Relaxed structures: In2Ga2AlP5

In In2Ga2AlP5, one P atom in 15 (next to 1 Al and 3 Ga) was replaced by As or Se. All runs used one cell of 30 atoms, in which the atoms and the lattice relaxed.

In2Ga2AlP5 (Cm), relaxed in r2SCAN:
{"group": "Cm", "cell": {"a": 13.184, "b": 3.979, "c": 9.772, "beta": 119.22}, "sites": [["Al", "2a", 0.1061, 0.5, 0.4117], ["Ga", "2a", 0.1928, 0, 0.788], ["Ga", "2a", 0.3992, 0, 0.6005], ["In", "2a", 0.3044, 0.5, 0.2036], ["In", "2a", 0.4969, 0.5, 0.9973], ["P", "2a", 0.0166, 0, 0.2702], ["P", "2a", 0.0951, 0.5, 0.6483], ["P", "2a", 0.2007, 0, 0.034], ["P", "2a", 0.3019, 0.5, 0.4629], ["P", "2a", 0.3862, 0, 0.8334]]}

As substituting for P (next to 1 Al and 3 Ga) in In2Ga2AlP5 (Cm), 1 in 15, relaxed in r2SCAN:
30
Lattice="6.6111 -5.984 0.0085 6.6111 5.984 0.0085 -4.7971 0 8.5394" pbc="T T T"
In 6.625 -1.996 0.038
In 0.033 0 0.023
In 6.625 1.996 0.038
P 7.304 -3.985 1.43
P 7.335 0 1.42
P 7.304 3.985 1.43
Ga 3.029 -2.045 1.786
Ga 9.667 0 1.819
Ga 3.029 2.045 1.786
P 3.669 -4.001 3.011
As 3.669 0 3.01
P 3.669 4.001 3.011
Ga 6.029 -3.989 3.423
Ga 6.092 0 3.425
Ga 6.029 3.989 3.423
P 6.67 -2.001 4.6
P 0.026 0 4.601
P 6.67 2.001 4.6
Al 2.392 -3.982 5.035
Al 2.392 3.982 5.035
Al 2.353 0 5.083
P 9.493 0 6.246
P 2.892 -1.998 6.258
P 2.892 1.998 6.258
In 5.381 -1.984 6.804
In -1.254 0 6.809
In 5.381 1.984 6.804
P -0.684 -2.003 8.237
P -0.684 2.003 8.237
P 5.946 0 8.261

As substituting for P (next to 1 Al and 3 Ga) in In2Ga2AlP5 (Cm), 1 in 15, relaxed in PBEsol:
30
Lattice="6.5908 -5.9675 0.0071 6.5908 5.9675 0.0071 -4.7842 0 8.508" pbc="T T T"
In 6.603 -1.991 0.038
In 0.033 0 0.023
In 6.603 1.991 0.038
P 7.28 -3.974 1.422
P 7.312 0 1.41
P 7.28 3.974 1.422
Ga 3.018 -2.041 1.777
Ga 9.637 0 1.81
Ga 3.018 2.041 1.777
P 3.658 -3.99 2.996
As 3.658 0 2.995
P 3.658 3.99 2.996
Ga 6.008 -3.979 3.41
Ga 6.074 0 3.411
Ga 6.008 3.979 3.41
P 6.646 -1.996 4.581
P 0.021 0 4.584
P 6.646 1.996 4.581
Al 2.385 -3.97 5.016
Al 2.385 3.97 5.016
Al 2.344 0 5.067
P 2.885 -1.992 6.24
P 9.463 0 6.225
P 2.885 1.992 6.24
In 5.366 -1.978 6.776
In -1.252 0 6.783
In 5.366 1.978 6.776
P -0.683 -1.997 8.202
P 5.928 0 8.226
P -0.683 1.997 8.202

Se substituting for P (next to 1 Al and 3 Ga) in In2Ga2AlP5 (Cm), 1 in 15, relaxed in r2SCAN:
30
Lattice="6.6022 -6.038 0.0103 6.6022 6.038 0.0103 -4.7884 0 8.5208" pbc="T T T"
In 6.621 -2.014 0.035
In 0.04 0 0.015
In 6.621 2.014 0.035
P 7.285 -4.023 1.423
P 7.324 0 1.403
P 7.285 4.023 1.423
Ga 2.998 -2.177 1.757
Ga 9.66 0 1.83
Ga 2.998 2.177 1.757
P 3.661 -4.054 3.012
Se 3.669 0 2.993
P 3.661 4.054 3.012
Ga 6.023 -4.024 3.424
Ga 6.023 4.024 3.424
Ga 6.21 0 3.462
P 6.652 -2.029 4.6
P 0.027 0 4.577
P 6.652 2.029 4.6
Al 2.385 -4.02 5.028
Al 2.385 4.02 5.028
Al 2.331 0 5.102
P 2.892 -2.013 6.226
P 9.477 0 6.221
P 2.892 2.013 6.226
In 5.373 -2.001 6.814
In -1.257 0 6.794
In 5.373 2.001 6.814
P -0.683 -2.013 8.222
P -0.683 2.013 8.222
P 5.939 0 8.251

Se substituting for P (next to 1 Al and 3 Ga) in In2Ga2AlP5 (Cm), 1 in 15, relaxed in PBEsol:
30
Lattice="6.5828 -6.0163 0.0121 6.5828 6.0163 0.0121 -4.7719 0 8.4908" pbc="T T T"
In 6.602 -2.007 0.036
In 0.039 0 0.014
In 6.602 2.007 0.036
P 7.261 -4.01 1.418
P 7.302 0 1.398
P 7.261 4.01 1.418
Ga 2.989 -2.165 1.752
Ga 9.63 0 1.826
Ga 2.989 2.165 1.752
P 3.653 -4.041 3.002
Se 3.662 0 2.977
P 3.653 4.041 3.002
Ga 6.004 -4.01 3.414
Ga 6.004 4.01 3.414
Ga 6.187 0 3.453
P 6.63 -2.024 4.589
P 0.024 0 4.561
P 6.63 2.024 4.589
Al 2.378 -4.005 5.013
Al 2.378 4.005 5.013
Al 2.326 0 5.088
P 2.889 -2.007 6.212
P 9.452 0 6.206
P 2.889 2.007 6.212
In 5.361 -1.994 6.795
In -1.251 0 6.768
In 5.361 1.994 6.795
P -0.674 -2.003 8.19
P 5.925 0 8.223
P -0.674 2.003 8.19
